BaSrGa2 (Cmcm)

This crystal was modelled from BaSrAl2 (Cmcm) by replacing Al by Ga.

How was it computed?
r2SCAN: meta-GGA DFT (VASP), gave the structure
PBEsol: plane-wave DFT (GPAW), relaxed for itself
PET-MAD-S 1.6: machine-learned potential, relaxed for itself
v2-sregTM: meta-GGA DFT (VASP), at the r2SCAN geometry

Computing times, on virtual CPUs of a shared AMD EPYC server
Method | k-points | One run
r2SCAN (VASP) | 8×5×8 | not given
PBEsol (GPAW) | 8×5×8 | 7.7 min on 4 CPUs
v2-sregTM (VASP) | 8×5×8 | not given
PET-MAD-S 1.6 | n/a | under 1 s on 1 CPU
One run is the wall time to compute the 8-atom cell from scratch, at fixed geometry with those k-points, plus any analysis of its bands, orbitals and charges, which differs between methods.

v2-sregTM is a simplified and regularised form of Tao and Mo's meta-GGA. The density of states is a broadened average over interpolated bands, and can be 20% or more from the value at the Fermi level itself. A review of the runs doubts the density of states, as the average over energy may be far from the value at the Fermi level itself, and can even change the other way.

Where are the atoms?
data_BaSrGa2
_symmetry_space_group_name_H-M 'Cmcm'
_symmetry_Int_Tables_number 63
_cell_length_a 4.417
_cell_length_b 17.661
_cell_length_c 7.6
_cell_angle_alpha 90
_cell_angle_beta 90
_cell_angle_gamma 90
loop_
_atom_site_label
_atom_site_fract_x
_atom_site_fract_y
_atom_site_fract_z
Ga1 0 0.2504 0.0831
Sr1 0 0.6263 0.25
Ba1 0 0.1115 0.75

What does the calculation predict?
Property | r2SCAN | PBEsol | PET-MAD-S 1.6 | v2-sregTM
Formation energy (eV/atom) | −0.480 | −0.394 | −0.488 | n/a
Volume per atom (Å³) | 37.05 | 35.81 | 37.09 | n/a
Bulk modulus (GPa) | n/a | n/a | 24 | n/a
Density of states at E_F (states/eV per atom) | 0.44 | 0.58 | n/a | 0.55

It has no band gap in r2SCAN.

What is known of its stability?
At 0 K, PET-MAD-S 1.6 finds no imaginary vibration in a supercell of 64 atoms.